Relaxed structures: HfSn2GeO8

Biaxial strain was applied to HfSn2GeO8 in the (100) plane. Positive strain is tensile. Indices refer to the conventional cell of the ordered crystal (Pmmm). The atoms and the rest of the lattice relaxed, so that the only stress is the imposed one.

HfSn2GeO8 (Pmmm), -1.6% biaxial strain in the (100) plane, relaxed in PBEsol (ABINIT):
{"group": "Pmmm", "cell": {"a": 3.17, "b": 6.555, "c": 6.584}, "sites": [["Ge", "1f", 0.5, 0.5, 0], ["Hf", "1d", 0.5, 0, 0.5], ["O", "2o", 0.5, 0.2079, 0], ["O", "2p", 0.5, 0.3061, 0.5], ["O", "2q", 0, 0, 0.3049], ["O", "2r", 0, 0.5, 0.1821], ["Sn", "1a", 0, 0, 0], ["Sn", "1g", 0, 0.5, 0.5]]}

HfSn2GeO8 (Pmmm), -0.8% biaxial strain in the (100) plane, relaxed in PBEsol (ABINIT):
{"group": "Pmmm", "cell": {"a": 3.151, "b": 6.609, "c": 6.638}, "sites": [["Ge", "1f", 0.5, 0.5, 0], ["Hf", "1d", 0.5, 0, 0.5], ["O", "2o", 0.5, 0.2077, 0], ["O", "2p", 0.5, 0.3056, 0.5], ["O", "2q", 0, 0, 0.3047], ["O", "2r", 0, 0.5, 0.1819], ["Sn", "1a", 0, 0, 0], ["Sn", "1g", 0, 0.5, 0.5]]}

HfSn2GeO8 (Pmmm), +0.8% biaxial strain in the (100) plane, relaxed in PBEsol (ABINIT):
{"group": "Pmmm", "cell": {"a": 3.117, "b": 6.715, "c": 6.745}, "sites": [["Ge", "1f", 0.5, 0.5, 0], ["Hf", "1d", 0.5, 0, 0.5], ["O", "2o", 0.5, 0.207, 0], ["O", "2p", 0.5, 0.305, 0.5], ["O", "2q", 0, 0, 0.3045], ["O", "2r", 0, 0.5, 0.1811], ["Sn", "1a", 0, 0, 0], ["Sn", "1g", 0, 0.5, 0.5]]}

HfSn2GeO8 (Pmmm), +1.6% biaxial strain in the (100) plane, relaxed in PBEsol (ABINIT):
{"group": "Pmmm", "cell": {"a": 3.102, "b": 6.769, "c": 6.799}, "sites": [["Ge", "1f", 0.5, 0.5, 0], ["Hf", "1d", 0.5, 0, 0.5], ["O", "2o", 0.5, 0.2064, 0], ["O", "2p", 0.5, 0.3048, 0.5], ["O", "2q", 0, 0, 0.3046], ["O", "2r", 0, 0.5, 0.1805], ["Sn", "1a", 0, 0, 0], ["Sn", "1g", 0, 0.5, 0.5]]}

HfSn2GeO8 (Pmmm), +1.6% biaxial strain in the (100) plane, other dimensions held, relaxed in PBEsol (ABINIT):
{"group": "Pmmm", "cell": {"a": 3.134, "b": 6.769, "c": 6.799}, "sites": [["Ge", "1f", 0.5, 0.5, 0], ["Hf", "1d", 0.5, 0, 0.5], ["O", "2o", 0.5, 0.206, 0], ["O", "2p", 0.5, 0.3053, 0.5], ["O", "2q", 0, 0, 0.3053], ["O", "2r", 0, 0.5, 0.1805], ["Sn", "1a", 0, 0, 0], ["Sn", "1g", 0, 0.5, 0.5]]}
